Computed properties of BaAg2HfSe2S2 (C2)

BaAg2HfSe2S2 was modelled from BaAg2HfSe4 (I222) by replacing 50% of the Se by S in an ordered pattern.

Method
Structure relaxed by PBEsol in our DFT code. Also run on that structure: the hybrid HSE06 (VASP) and the hybrid DD-r2SCANH+SOC (our DFT code). Relaxed separately: the machine-learned potential PET-OMat-S+D3(BJ).

Computing times, on virtual CPUs of a shared AMD EPYC server
Method | k-points | One run
PBEsol (our DFT code) | 5×5×5 | 82 s on 1 CPU
r2SCAN (our DFT code) | 5×5×5 | 68 s on 1 CPU
r2SCAN-L (VASP) | 5×5×5 | not given
HSE06 (VASP) | 3×3×3 | not given
DD-r2SCANH+SOC (our DFT code) | 3×3×3 | 5 min on 4 CPUs
PET-OMat-S+D3(BJ) | n/a | under 1 s on 1 CPU
One run is the wall time to compute the 8-atom cell from scratch, at fixed geometry with those k-points, plus any analysis of its bands, orbitals and charges, which differs between methods. One run of DD-r2SCANH+SOC (our DFT code) leaves out the run for its permittivity.

The formation energy's elemental references include the S8 molecule. DD-r2SCANH is a dielectric-dependent global hybrid on r2SCAN, whose share of exact exchange is 1/ε∞. By the cell's electronic permittivity in r2SCAN, 1/ε∞ is 14.9%.

Structure
The crystal is monoclinic, C2 (No. 5), with a = 9.802 Å, b = 8.366 Å, c = 6.581 Å, β = 131.0°. Its sites are S 4c (0.192, 0.322, 0.490); Se 4c (0.293, 0.171, 0.097); Ag 2a (0, 0.347, 0), 2a (0, 0.682, 0); Ba 2b (0, 0.997, 1/2); Hf 2b (0, 0.489, 1/2). Ba has 4 S at 3.31 to 3.34 and 4 Se at 3.32 to 3.39 Å; Hf has 2 S at 2.38 and 2 Se at 2.53 Å.

Stability
At 0 K, PBEsol finds almost no stiffness against one strain. Its PBEsol energy of mixing from BaAg2HfSe4 and BaAg2HfS4 in the I222 structure is +4 meV/atom.

Properties
Property | Method and value
Band gap (eV) | PBEsol gives 0.81, HSE06 gives 1.62, DD-r2SCANH+SOC gives 1.90
Formation energy (eV/atom) | PBEsol gives −1.058, PET-OMat-S+D3(BJ) gives −1.088
Volume per atom (Å³) | PBEsol gives 25.45, PET-OMat-S+D3(BJ) gives 25.87
Bulk modulus (GPa) | PET-OMat-S+D3(BJ) gives 35
Harmonic-mean hole mass (m_e) | PBEsol gives 0.33
Shear modulus (GPa) | PET-OMat-S+D3(BJ) gives 9

In PBEsol the gap is indirect; the valence edge is mainly S p, Se p and Ag d.